Relaxed structures: GaAl2P2Sb

Films of GaAl2P2Sb with (010) faces were cut to different thicknesses. Each has the bulk's composition, and bare surfaces. Indices refer to the conventional cell of the ordered crystal (Cm). The in-plane lattice was held at the bulk's, and all atoms relaxed.

GaAl2P2Sb (Cm), relaxed in HSE06:
{"group": "Cm", "cell": {"a": 13.342, "b": 4.023, "c": 5.695, "beta": 115.17}, "sites": [["Al", "2a", 0.1798, 0.5, 0.6984], ["Al", "2a", 0.4996, 0.5, 0.9621], ["Ga", "2a", 0.3207, 0, 0.3375], ["P", "2a", 0.1696, 0, 0.9188], ["P", "2a", 0.3302, 0.5, 0.5801], ["Sb", "2a", 0.0001, 0.5, 0.253]]}

GaAl2P2Sb (Cm), relaxed in r2SCAN+SOC:
{"group": "Cm", "cell": {"a": 13.345, "b": 4.023, "c": 5.694, "beta": 115.18}, "sites": [["Al", "2a", 0.18, 0.5, 0.6988], ["Al", "2a", 0.4995, 0.5, 0.9618], ["Ga", "2a", 0.3207, 0, 0.3373], ["P", "2a", 0.1697, 0, 0.9194], ["P", "2a", 0.3302, 0.5, 0.5796], ["Sb", "2a", 0.5, 0, 0.2532]]}

The (010) surface of GaAl2P2Sb (Cm), 4.0 Å film, relaxed in HSE06:
12
Lattice="12.0747 -0.0019 0 -0.0084 5.695 0 0 0 15.0065" pbc="T T F"
Sb -0.006 4.031 5.931
P 4.073 4.047 6.484
P 7.986 4.047 6.461
Al 2.104 3.029 7.178
Ga 9.962 3.024 7.15
Al 6.036 3.175 7.399
Al 0.003 0.328 7.608
Al 8.145 0.18 7.828
Ga 3.929 0.177 7.856
P 1.953 1.2 8.545
P 10.114 1.198 8.522
Sb 6.035 1.182 9.076

The (010) surface of GaAl2P2Sb (Cm), 4.0 Å film, relaxed in PBEsol:
12
Lattice="12.0465 0.0001 0 -0.0074 5.679 0 0 0 15.0065" pbc="T T F"
Sb 12.036 4.005 5.935
P 7.975 4.026 6.436
P 4.062 4.037 6.465
Al 2.099 3.027 7.207
Ga 9.938 3.021 7.172
Al 6.024 3.182 7.412
Al 0.005 0.342 7.594
Ga 3.919 0.181 7.835
Al 8.126 0.188 7.8
P 10.089 1.197 8.541
P 1.956 1.186 8.57
Sb 6.017 1.165 9.071

The (010) surface of GaAl2P2Sb (Cm), 4.0 Å film, relaxed in r2SCAN:
12
Lattice="12.078 -0.0009 0 -0.0079 5.6947 0 0 0 15.0065" pbc="T T F"
Sb 12.068 4.028 5.93
P 7.992 4.044 6.47
P 4.074 4.051 6.494
Ga 9.967 3.025 7.149
Al 2.104 3.029 7.176
Al 6.039 3.174 7.399
Al 0.004 0.327 7.607
Al 8.146 0.181 7.831
Ga 3.931 0.178 7.858
P 1.957 1.197 8.536
P 10.117 1.203 8.513
Sb 6.033 1.181 9.077

The (010) surface of GaAl2P2Sb (Cm), 4.0 Å film, relaxed in r2SCAN+SOC:
12
Lattice="12.0772 -0.0009 0 -0.0079 5.6944 0 0 0 15.0065" pbc="T T F"
Sb 12.067 4.028 5.931
P 7.992 4.044 6.47
P 4.074 4.051 6.493
Ga 9.966 3.025 7.149
Al 2.104 3.029 7.176
Al 6.038 3.174 7.399
Al 0.004 0.327 7.608
Al 8.146 0.181 7.831
Ga 3.931 0.178 7.857
P 1.957 1.197 8.537
P 10.117 1.203 8.513
Sb 6.032 1.181 9.076

The (010) surface of GaAl2P2Sb (Cm), 6.0 Å film, relaxed in HSE06:
18
Lattice="12.0747 -0.0019 0 -0.0084 5.695 0 0 0 17.013" pbc="T T F"
Sb 12.066 4.294 6.114
P 3.995 4.264 6.368
P 8.066 4.263 6.386
Al 2.139 2.979 6.9
Ga 9.938 2.973 6.896
Al 6.028 3.244 6.851
P 2.029 1.232 8.507
Sb 6.034 1.206 8.507
P 10.042 1.22 8.507
Ga 3.873 5.375 8.507
Al 8.186 5.367 8.507
Al 12.065 5.615 8.507
Al 2.139 2.979 10.113
Ga 9.938 2.973 10.118
Al 6.028 3.244 10.162
P 3.995 4.264 10.645
P 8.066 4.263 10.627
Sb 12.066 4.294 10.899

The (010) surface of GaAl2P2Sb (Cm), 6.0 Å film, relaxed in PBEsol:
18
Lattice="12.0465 0.0001 0 -0.0074 5.679 0 0 0 17.013" pbc="T T F"
Sb 12.031 4.293 6.111
P 3.984 4.27 6.357
P 8.056 4.257 6.371
Al 2.133 2.979 6.918
Ga 9.916 2.973 6.914
Al 6.015 3.246 6.874
P 2.029 1.213 8.507
Sb 6.016 1.18 8.507
P 10.02 1.216 8.507
Ga 3.853 5.332 8.507
Al 8.181 5.327 8.507
Al 12.036 5.587 8.507
Al 2.133 2.979 10.095
Ga 9.916 2.973 10.099
Al 6.015 3.246 10.139
P 8.056 4.257 10.642
P 3.984 4.27 10.656
Sb 12.031 4.293 10.902

The (010) surface of GaAl2P2Sb (Cm), 6.0 Å film, relaxed in r2SCAN:
18
Lattice="12.078 -0.0009 0 -0.0079 5.6947 0 0 0 17.013" pbc="T T F"
Sb 12.065 4.291 6.111
P 3.996 4.267 6.371
P 8.071 4.259 6.387
Al 6.03 3.245 6.844
Al 2.14 2.977 6.894
Ga 9.94 2.975 6.897
P 2.033 1.232 8.507
Sb 6.034 1.209 8.507
P 10.045 1.225 8.507
Ga 3.876 5.377 8.507
Al 8.191 5.368 8.507
Al 12.068 5.619 8.507
Al 2.14 2.977 10.119
Ga 9.94 2.975 10.116
Al 6.03 3.245 10.169
P 3.996 4.267 10.642
P 8.071 4.259 10.626
Sb 12.065 4.291 10.902

The (010) surface of GaAl2P2Sb (Cm), 6.0 Å film, relaxed in r2SCAN+SOC:
18
Lattice="12.0772 -0.0009 0 -0.0079 5.6944 0 0 0 17.013" pbc="T T F"
Sb 12.064 4.291 6.112
P 3.996 4.267 6.371
P 8.071 4.258 6.387
Al 6.03 3.245 6.844
Al 2.14 2.977 6.895
Ga 9.939 2.974 6.897
P 2.033 1.232 8.507
Sb 6.034 1.209 8.507
P 10.044 1.225 8.507
Ga 3.876 5.376 8.507
Al 8.19 5.368 8.507
Al 12.067 5.62 8.507
Al 2.14 2.977 10.118
Ga 9.939 2.974 10.116
Al 6.03 3.245 10.169
P 3.996 4.267 10.642
P 8.071 4.258 10.626
Sb 12.064 4.291 10.901

The (010) surface of GaAl2P2Sb (Cm), 8.0 Å film, relaxed in HSE06:
24
Lattice="12.0747 -0.0019 0 -0.0084 5.695 0 0 0 19.0195" pbc="T T F"
Sb 12.065 4.253 6.032
P 4.003 4.294 6.392
P 8.055 4.279 6.392
Ga 9.931 3.037 6.99
Al 2.143 3.057 7.013
Al 6.025 3.294 6.955
Al -0.001 0.04 8.279
Al 8.178 5.446 8.432
P 10.033 1.271 8.538
Ga 3.888 5.465 8.451
P 2.036 1.284 8.551
Sb 6.04 1.287 8.588
Sb -0.001 4.135 10.431
P 3.991 4.119 10.481
P 8.069 4.13 10.469
Al 2.144 2.599 10.588
Ga 9.929 2.616 10.569
Al 6.032 2.887 10.74
Ga 3.898 0.19 12.029
Al 8.184 0.208 12.007
Al 12.066 0.446 12.064
P 2.022 1.433 12.627
P 10.044 1.445 12.627
Sb 6.032 1.407 12.988

The (010) surface of GaAl2P2Sb (Cm), 8.0 Å film, relaxed in PBEsol:
24
Lattice="12.0465 0.0001 0 -0.0074 5.679 0 0 0 19.0195" pbc="T T F"
Sb 12.03 4.246 6.039
P 3.989 4.299 6.384
P 8.046 4.27 6.374
Ga 9.908 3.038 7.019
Al 2.136 3.064 7.049
Al 6.01 3.301 6.977
Al 12.045 0.035 8.288
Ga 3.874 5.439 8.45
Al 8.169 5.416 8.426
P 2.035 1.269 8.563
Sb 6.025 1.27 8.585
P 10.009 1.267 8.551
Sb -0.002 4.109 10.434
P 3.982 4.106 10.468
P 8.055 4.109 10.456
Al 2.149 2.577 10.594
Ga 9.901 2.599 10.57
Al 6.018 2.875 10.731
Ga 3.888 0.198 12
Al 8.163 0.225 11.971
Al 12.037 0.462 12.043
P 2.026 1.43 12.645
P 10.016 1.46 12.636
Sb 6.01 1.407 12.98

The (010) surface of GaAl2P2Sb (Cm), 8.0 Å film, relaxed in r2SCAN:
24
Lattice="12.078 -0.0009 0 -0.0079 5.6947 0 0 0 19.0195" pbc="T T F"
Sb 12.063 4.252 6.035
P 4.003 4.299 6.399
P 8.061 4.274 6.396
Al 6.026 3.293 6.942
Ga 9.933 3.036 6.988
Al 2.145 3.052 7.002
Al -0.001 0.043 8.286
Al 8.182 5.447 8.433
P 2.039 1.284 8.546
P 10.035 1.275 8.535
Ga 3.889 5.466 8.454
Sb 6.04 1.287 8.577
Sb -0.003 4.135 10.443
P 3.992 4.123 10.484
P 8.074 4.131 10.473
Al 2.147 2.6 10.587
Ga 9.932 2.619 10.565
Al 6.034 2.89 10.734
Ga 3.898 0.189 12.031
Al 8.188 0.204 12.018
Al 12.069 0.446 12.077
P 2.026 1.428 12.624
P 10.046 1.451 12.621
Sb 6.028 1.405 12.985

The (010) surface of GaAl2P2Sb (Cm), 8.0 Å film, relaxed in r2SCAN+SOC:
24
Lattice="12.0772 -0.0009 0 -0.0079 5.6944 0 0 0 19.0195" pbc="T T F"
Sb 12.062 4.252 6.036
P 4.003 4.299 6.398
P 8.061 4.275 6.396
Al 6.025 3.293 6.942
Ga 9.932 3.036 6.989
Al 2.145 3.052 7.001
Al -0.001 0.043 8.287
Al 8.181 5.446 8.434
P 2.039 1.284 8.546
P 10.035 1.275 8.536
Ga 3.889 5.466 8.454
Sb 6.04 1.287 8.576
Sb -0.003 4.135 10.444
P 3.992 4.123 10.483
P 8.074 4.131 10.474
Al 2.147 2.599 10.586
Ga 9.932 2.619 10.566
Al 6.034 2.889 10.733
Ga 3.897 0.189 12.031
Al 8.188 0.205 12.018
Al 12.068 0.446 12.078
P 2.026 1.428 12.624
P 10.046 1.452 12.622
Sb 6.027 1.405 12.983

The (010) surface of GaAl2P2Sb (Cm), 10.0 Å film, relaxed in HSE06:
30
Lattice="12.0747 -0.0019 0 -0.0084 5.695 0 0 0 21.026" pbc="T T F"
Sb 12.061 4.291 6.047
P 3.989 4.331 6.415
P 8.068 4.32 6.429
Al 6.023 3.33 6.918
Al 2.135 3.081 6.999
Ga 9.938 3.063 6.989
Al 12.071 0.037 8.324
P 2.02 1.301 8.529
Sb 6.037 1.276 8.474
P 10.048 1.291 8.533
Ga 3.863 5.485 8.493
Al 8.201 5.47 8.486
Al 2.128 2.628 10.513
Ga 9.953 2.64 10.513
Al 6.036 2.977 10.513
Sb 0.001 4.219 10.513
P 3.965 4.169 10.513
P 8.102 4.177 10.513
P 2.02 1.301 12.497
P 10.048 1.291 12.493
Ga 3.863 5.485 12.533
Al 8.201 5.47 12.54
Sb 6.037 1.276 12.552
Al 12.071 0.037 12.702
Al 2.135 3.081 14.027
Ga 9.938 3.063 14.037
Al 6.023 3.33 14.108
P 3.989 4.331 14.611
P 8.068 4.32 14.597
Sb 12.061 4.291 14.979

The (010) surface of GaAl2P2Sb (Cm), 10.0 Å film, relaxed in PBEsol:
30
Lattice="12.0465 0.0001 0 -0.0074 5.679 0 0 0 21.026" pbc="T T F"
Sb 12.026 4.284 6.046
P 3.978 4.341 6.418
P 8.056 4.314 6.424
Al 2.127 3.09 7.032
Ga 9.916 3.069 7.019
Al 6.008 3.339 6.96
Al 12.041 0.033 8.323
P 2.016 1.287 8.534
Sb 6.02 1.254 8.48
P 10.027 1.291 8.541
Al 8.195 5.443 8.492
Ga 3.845 5.458 8.504
Al 2.123 2.611 10.513
Ga 9.936 2.628 10.513
Al 6.026 2.97 10.513
Sb 0.001 4.206 10.513
P 3.953 4.153 10.513
P 8.096 4.155 10.513
P 2.016 1.287 12.492
Sb 6.02 1.254 12.546
P 10.027 1.291 12.485
Al 8.195 5.443 12.534
Ga 3.845 5.458 12.522
Al 12.041 0.033 12.704
Al 2.127 3.09 13.994
Ga 9.916 3.069 14.007
Al 6.008 3.339 14.066
P 3.978 4.341 14.608
P 8.056 4.314 14.602
Sb 12.026 4.284 14.98

The (010) surface of GaAl2P2Sb (Cm), 10.0 Å film, relaxed in r2SCAN:
30
Lattice="12.078 -0.0009 0 -0.0079 5.6947 0 0 0 21.026" pbc="T T F"
Sb 12.059 4.288 6.045
P 3.99 4.335 6.42
P 8.074 4.314 6.431
Al 6.024 3.33 6.91
Al 2.135 3.079 6.99
Ga 9.939 3.063 6.99
Al 12.074 0.041 8.325
P 2.023 1.3 8.526
Sb 6.037 1.277 8.47
P 10.051 1.296 8.534
Ga 3.865 5.486 8.495
Al 8.206 5.471 8.486
Al 2.13 2.627 10.513
Ga 9.957 2.643 10.513
Al 6.038 2.979 10.513
Sb 0 4.217 10.513
P 3.966 4.171 10.513
P 8.107 4.176 10.513
P 2.023 1.3 12.5
P 10.051 1.296 12.493
Ga 3.865 5.486 12.531
Al 8.206 5.471 12.54
Sb 6.037 1.277 12.556
Al 12.074 0.041 12.701
Al 2.135 3.079 14.036
Ga 9.939 3.063 14.036
Al 6.024 3.33 14.116
P 3.99 4.335 14.606
P 8.074 4.314 14.595
Sb 12.059 4.288 14.981

The (010) surface of GaAl2P2Sb (Cm), 10.0 Å film, relaxed in r2SCAN+SOC:
30
Lattice="12.0772 -0.0009 0 -0.0079 5.6944 0 0 0 21.026" pbc="T T F"
Sb 12.058 4.288 6.046
P 3.99 4.335 6.42
P 8.073 4.314 6.431
Al 6.024 3.329 6.911
Al 2.136 3.078 6.99
Ga 9.939 3.063 6.99
Al 12.073 0.041 8.325
P 2.023 1.3 8.526
Sb 6.037 1.276 8.471
P 10.05 1.297 8.533
Ga 3.864 5.486 8.495
Al 8.205 5.47 8.486
Al 2.13 2.627 10.513
Ga 9.956 2.643 10.513
Al 6.038 2.979 10.513
Sb 0 4.217 10.513
P 3.966 4.171 10.513
P 8.107 4.176 10.513
P 2.023 1.3 12.5
P 10.05 1.297 12.493
Ga 3.864 5.486 12.531
Al 8.205 5.47 12.54
Sb 6.037 1.276 12.556
Al 12.073 0.041 12.701
Al 2.136 3.078 14.036
Ga 9.939 3.063 14.036
Al 6.024 3.329 14.115
P 3.99 4.335 14.606
P 8.073 4.314 14.595
Sb 12.058 4.288 14.98
